Crystal record: Co3Fe2RuO8 (Cm)

The starting structure is that of RuCo5O8 (C2/m), with the Co on one of its sites replaced by Fe.

Method
VASP relaxed the atoms and the lattice in PBE+U, with PBE PAW potentials (O, Fe_pv, Co, Ru_pv), a 520 eV cutoff, Gaussian smearing of 0.05 eV, U = 5.3 eV on Fe d, U = 3.32 eV on Co d and 5×5×5 k-points along the computed cell's own vectors. r2SCAN was run once at that geometry, with no U, from the same starting spins. The spins are collinear and spin–orbit coupling is left out, so no moment has an orbital part. An atom's moment is the part within a sphere round it, so the atoms' moments needn't add up to the cell's. In a test, such moments on V to Ni lay typically 0.2 to 0.4 μB from measured ordered moments. In a test, a search of spin orders like the one below ended with antiparallel spins for three in four known antiferromagnets, and with parallel ones for seven in eight ferromagnets.

Computing times, on virtual CPUs of a shared Intel Xeon server
Method | k-points | Work | Runs | Total CPU time
PBE+U (VASP) | 5×5×5 | 1 cell of 14 atoms, relaxed | 60 | 41 h
r2SCAN (VASP) | 5×5×5 | 1 cell of 14 atoms, fixed geometry | 1 | 46 min
A total includes any relaxation, mostly from another method's geometry, and further runs for band edges, spin states, other properties or references, whose cells and meshes can differ.

The relaxed crystal lies within 0.1 Å of the higher symmetry C2/m. In a test of crystals so near a higher symmetry, about one in twenty had stopped over 1 meV per atom short of its minimum. In a metal, r2SCAN tends to overstate moments. The PBE+U formation energy is against the pure elements, each relaxed by the same method but with no U on Fe or Co. It includes the fitted corrections of Wang et al. (2021) that the Materials Project uses: −0.687 eV for each O, −2.256 eV for each Fe and −1.638 eV for each Co. In a test on known compounds, such values lay typically 0.05 eV per atom from measured enthalpies, and over 0.18 in one case of ten. It doesn't show whether the crystal is stable against other compounds.

Structure
The crystal is monoclinic (Cm). Its 14-atom cell in POSCAR format:
Co3Fe2RuO8
1.0
5.1846 -3.0016 -0.0057
5.1846 3.0016 -0.0057
-3.3819 0 4.9701
O Fe Co Ru
8 2 3 1
Direct
0.2647 0.2647 0.2652
0.2616 0.7388 0.2641
0.7388 0.2616 0.2641
0.2623 0.2623 0.7824
0.7395 0.7395 0.2182
0.2628 0.7397 0.7359
0.7397 0.2628 0.7359
0.7368 0.7368 0.7375
0.1322 0.1322 0.3993
0.8665 0.8665 0.6013
0.9966 0.4996 0.9984
0.4996 0.9966 0.9984
0.499 0.499 0.0005
0.4999 0.4999 0.4989

Spin moments in μB, in the same order of atoms:
PBE+U: 0.11 0.04 0.04 0.14 −0.11 −0.15 −0.15 −0.08 4.17 −4.17 2.66 2.66 −2.72 −1.39
r2SCAN: 0.16 0.07 0.07 0.19 −0.12 −0.17 −0.17 −0.09 3.94 −3.93 2.60 2.60 −2.69 −1.44

Results
Property | Method and value
Net spin moment of the 14-atom cell | PBE+U gives 1.00 μB, r2SCAN gives 1.00 μB
Formation energy | PBE+U gives −1.439 eV/atom
Volume | PBE+U gives 11.04 Å³ per atom

In PBE+U the state given has antiparallel spins that don't cancel, and no gap or one of under 0.1 eV. Its spins started with sizes of 5 μB on Fe, 4 μB on Co and 2 μB on Ru. The crystal was first relaxed from a start with parallel spins, and two other patterns of signs were then tried at that geometry. The lower lay 286 meV per atom of Co, Fe or Ru below the first state, so it was relaxed in its turn and is the one given. The first had parallel spins, with a net moment of 21.00 μB for this cell. An order that wasn't tried may lie lower. The relaxation kept the symmetry of the atoms and their starting spins. Any distortions of under 0.02 Å were then averaged out. The crystal started in the space group C2/m and ended in Cm. That change may belong to this one state at 0 K, and need not be seen in a sample.